Relaxed structures: Cs2AgIrCl6

One point defect at a time was put into Cs2AgIrCl6: Cs vacancy; Cu interstitial. The perfect cell has 30 atoms. Its lattice was held, and the atoms relaxed.

Cs2AgIrCl6 (Fm-3m), relaxed in PBEsol:
{"group": "Fm-3m", "cell": {"a": 10.05}, "sites": [["Ag", "4a", 0, 0, 0], ["Cl", "24e", 0, 0, 0.2651], ["Cs", "8c", 0.25, 0.25, 0.25], ["Ir", "4b", 0, 0, 0.5]]}

A neutral Cs vacancy in Cs2AgIrCl6 (Fm-3m), 30-atom cell, spin-polarized, relaxed in PBEsol:
29
Lattice="0 5.0249 -5.0249 0 5.0249 5.0249 15.0746 -5.0249 0" pbc="T T T"
Cl 10.049 -0.003 -2.689
Cl 5.153 5.027 -2.671
Cs 7.537 2.503 -2.554
Cs 2.512 2.51 -2.487
Cs 12.601 2.491 -2.53
Cl 0.032 4.991 -2.348
Cl 7.404 -0.029 -0.068
Cl 12.694 0.024 -0.068
Cl 10.072 -2.671 -0.024
Cl 14.949 -2.401 -0.03
Ir 5.035 0.045 0.003
Ag 10.049 -0.003 -0.014
Ir 15.063 -0.05 0.003
Cl 5.149 2.396 -0.03
Cl 10.026 2.666 -0.024
Cl 7.69 5.041 -0.023
Ir 10.049 5.022 -0.02
Cl 12.408 5.004 -0.023
Ag 4.877 5.088 -0.036
Cl 0.04 7.329 0.007
Cl 4.983 7.741 0.007
Cl 2.721 0.195 0.167
Cl 2.302 4.824 0.167
Cl 14.944 -0.008 2.354
Cs 7.497 2.528 2.495
Cs 12.561 2.516 2.471
Cl 10.049 -0.003 2.648
Cl 4.992 5.054 2.677
Ag 0.146 4.956 4.989

A neutral Cu interstitial in Cs2AgIrCl6 (Fm-3m), 30-atom cell, relaxed in PBEsol:
31
Lattice="0 5.0249 -5.0249 0 5.0249 5.0249 15.0746 -5.0249 0" pbc="T T T"
Ag 0.001 5.026 -4.995
Cl 9.723 -0.025 -2.82
Cl 5.025 5.043 -2.653
Cs 7.428 2.484 -2.592
Cs 2.534 2.537 -2.49
Cs 12.708 2.482 -2.496
Cl 0.02 5.02 -2.33
Ag 10.714 -0.536 -0.666
Cl 7.65 4.885 -0.254
Cl 9.847 -2.771 -0.05
Cl 7.379 -0.029 -0.064
Cl 10.146 2.56 -0.134
Ir 10.008 4.937 -0.11
Cl 2.643 0.034 0.034
Ir 5.005 0.031 0.02
Cl 5.028 2.386 0.003
Cl 0.049 2.662 0.032
Ir 0.109 5.03 0.036
Cl 2.464 5.005 -0.026
Ag 5.056 5.05 0.019
Cl 0.124 7.399 0.019
Cl 4.963 7.713 0.028
Cl 12.381 5.015 0.07
Cl 12.866 0.11 0.222
Cu 9.171 0.852 0.896
Cl 0.157 5.022 2.402
Cs 2.535 2.509 2.518
Cs 12.767 2.457 2.525
Cl 10.225 -0.129 2.559
Cs 7.259 2.62 2.593
Cl 4.961 5.069 2.678
